Relaxed structures: Zr2As3P

The amount of Hf in Zr2As3P was varied, by putting it in place of one Zr atom (site 4 of 4) in cells of 48, 24 and 12 atoms. In each cell the atoms and the lattice relaxed.

Hf substituting for Zr (site 4 of 4) in Zr2As3P (Pm), 6.25% Hf, relaxed in PBE:
48
Lattice="6.7686 7.3378 -0.0143 6.7686 -7.3378 -0.0143 -6.7496 0 -9.0237" pbc="T T T"
As 2.572 -3.671 -8.668
As 2.571 0 -8.668
As 2.572 3.671 -8.668
As -4.199 0 -8.649
As 0.582 -5.503 -7.701
As 0.574 -1.828 -7.704
As 0.574 1.828 -7.704
As 0.582 5.503 -7.701
Zr -1.511 -3.669 -7.592
Hf -1.509 0 -7.592
Zr 5.258 0 -7.606
Zr -1.511 3.669 -7.592
Zr 8.623 0 -5.96
Zr 1.856 -3.667 -5.948
Zr 1.855 0 -5.947
Zr 1.856 3.667 -5.948
As 3.989 -5.51 -5.846
As 3.985 -1.835 -5.836
As 3.985 1.835 -5.836
As 3.989 5.51 -5.846
As 6.02 -3.668 -4.895
As -0.75 0 -4.885
As 6.02 0 -4.892
As 6.02 3.668 -4.895
P 0.809 -1.835 -4.152
P 7.579 -1.835 -4.164
P 0.809 1.835 -4.152
P 7.579 1.835 -4.164
As 2.81 -3.668 -3.207
As 2.811 0 -3.207
As 9.577 0 -3.22
As 2.81 3.668 -3.207
Zr 4.988 -5.504 -3.035
Zr 4.989 -1.835 -3.029
Zr 4.989 1.835 -3.029
Zr 4.988 5.504 -3.035
Zr 1.463 -1.834 -1.504
Zr 8.231 -1.836 -1.517
Zr 1.463 1.834 -1.504
Zr 8.231 1.836 -1.517
P 6.199 -3.671 -1.355
P 6.199 3.671 -1.355
P -0.57 0 -1.343
P 6.198 0 -1.341
As 4.188 -1.831 -0.407
As 10.955 -1.834 -0.426
As 4.188 1.831 -0.407
As 10.955 1.834 -0.426

Hf substituting for Zr (site 4 of 4) in Zr2As3P (Pm), 12.5% Hf, relaxed in PBE:
24
Lattice="0 -7.3325 0 -6.7699 -3.6663 0.0157 0.0209 -3.6663 -9.033" pbc="T T T"
As -4.196 -10.999 -8.647
As -4.192 -7.333 -8.644
As -6.195 -12.823 -7.684
As -6.195 -9.174 -7.684
Zr -1.508 -10.999 -7.588
Hf -1.507 -7.333 -7.587
Zr -4.911 -10.999 -5.928
Zr -4.916 -7.333 -5.93
As -2.78 -9.159 -5.827
As -2.78 -5.506 -5.827
As -0.749 -7.333 -4.882
As -0.747 -3.666 -4.878
P -5.96 -9.165 -4.131
P -5.96 -5.5 -4.131
As -3.959 -7.333 -3.191
As -3.958 -3.666 -3.19
Zr -1.78 -9.165 -3.017
Zr -1.78 -5.5 -3.017
Zr -5.307 -9.166 -1.486
Zr -5.307 -5.499 -1.486
P -0.569 -7.333 -1.339
P -0.571 -3.666 -1.327
As -2.581 -5.496 -0.393
As -2.581 -1.836 -0.393

Hf substituting for Zr (site 4 of 4) in Zr2As3P (Pm), 25% Hf, relaxed in PBE:
12
Lattice="0 -3.6681 0 6.7656 0 -0.0174 -0.0231 0 9.0175" pbc="T T T"
As 2.558 0 0.373
As 0.543 -1.834 1.324
Hf 5.237 0 1.429
Zr 1.827 0 3.077
As 3.966 -1.834 3.177
As 5.995 0 4.129
P 0.785 -1.834 4.877
As 2.789 0 5.812
Zr 4.967 -1.834 5.992
Zr 1.446 -1.834 7.517
P 6.174 0 7.683
As 4.167 -1.834 8.611
